Relaxed structures: ZrNbC2

Films of ZrNbC2 with (11-20) faces were cut to different thicknesses. Each has the bulk's composition, and bare surfaces. Indices refer to the conventional cell of the ordered crystal (R-3m). On the cubic axes of the simpler crystal in which Zr and Nb aren't told apart, (11-20) is of the type {110}. The in-plane lattice was held at the bulk's, and all atoms relaxed.

ZrNbC2 (R-3m), relaxed in r2SCAN (VASP):
{"group": "R-3m", "cell": {"a": 3.241, "c": 15.939}, "sites": [["C", "6c", 0, 0, 0.2461], ["Nb", "3b", 0, 0, 0.5], ["Zr", "3a", 0, 0, 0]]}

The (11-20) surface of ZrNbC2 (R-3m), 4.8 Å film, relaxed in r2SCAN (VASP):
12
Lattice="5.6329 -0.0003 0 -1.864 5.2943 0 0 0 16.2147" pbc="T T F"
C 1.078 1.292 6.516
C 2.691 4.002 6.516
Zr -0.932 2.647 6.563
Nb 2.816 0 6.712
Zr 0 0 8.107
C 3.751 1.366 8.107
Nb 1.884 2.647 8.107
C 0.018 3.928 8.107
Nb 2.816 0 9.503
C 1.078 1.292 9.698
Zr -0.932 2.647 9.652
C 2.691 4.002 9.698

The (11-20) surface of ZrNbC2 (R-3m), 6.4 Å film, relaxed in r2SCAN (VASP):
16
Lattice="5.6329 -0.0003 0 -1.864 5.2943 0 0 0 17.8221" pbc="T T F"
C 1.066 1.293 6.544
Zr -0.932 2.647 6.53
C 2.703 4.001 6.544
Nb 2.816 0 6.757
Nb 1.884 2.647 7.91
C 3.725 1.328 8.018
C 0.044 3.966 8.018
Zr 0 0 8.054
C 0.976 1.319 9.804
Zr -0.932 2.647 9.768
C 2.793 3.975 9.804
Nb 2.816 0 9.912
Nb 1.884 2.647 11.065
Zr 0 0 11.292
C 3.635 1.353 11.278
C 0.134 3.941 11.278

The (11-20) surface of ZrNbC2 (R-3m), 8.0 Å film, relaxed in r2SCAN (VASP):
20
Lattice="5.6329 -0.0003 0 -1.864 5.2943 0 0 0 19.4294" pbc="T T F"
C 1.078 1.296 6.532
Zr -0.932 2.647 6.547
C 2.69 3.998 6.532
Nb 2.816 0 6.733
C 3.727 1.327 8.037
Nb 1.884 2.647 8.004
C 0.042 3.967 8.037
Zr 0 0 8.062
Nb 2.816 0 9.715
C 0.996 1.336 9.715
Zr -0.932 2.647 9.715
C 2.773 3.958 9.715
Zr 0 0 11.368
C 3.727 1.327 11.392
Nb 1.884 2.647 11.425
C 0.042 3.967 11.392
Nb 2.816 0 12.697
C 1.078 1.296 12.898
Zr -0.932 2.647 12.882
C 2.69 3.998 12.898

The (11-20) surface of ZrNbC2 (R-3m), 9.6 Å film, relaxed in r2SCAN (VASP):
24
Lattice="5.6329 -0.0003 0 -1.864 5.2943 0 0 0 21.0368" pbc="T T F"
C 1.077 1.292 6.533
Zr -0.932 2.647 6.508
C 2.692 4.002 6.533
Nb 2.816 0 6.719
C 3.725 1.325 8.018
Nb 1.884 2.647 7.97
C 0.044 3.969 8.018
Zr 0 0 8.061
C 1 1.341 9.728
Zr -0.932 2.647 9.701
C 2.769 3.953 9.728
Nb 2.816 0 9.796
Nb 1.884 2.647 11.241
Zr 0 0 11.335
C 3.701 1.305 11.308
C 0.068 3.989 11.308
C 0.976 1.322 13.018
Zr -0.932 2.647 12.976
C 2.793 3.972 13.018
Nb 2.816 0 13.066
Nb 1.884 2.647 14.318
Zr 0 0 14.529
C 3.624 1.355 14.504
C 0.145 3.939 14.504
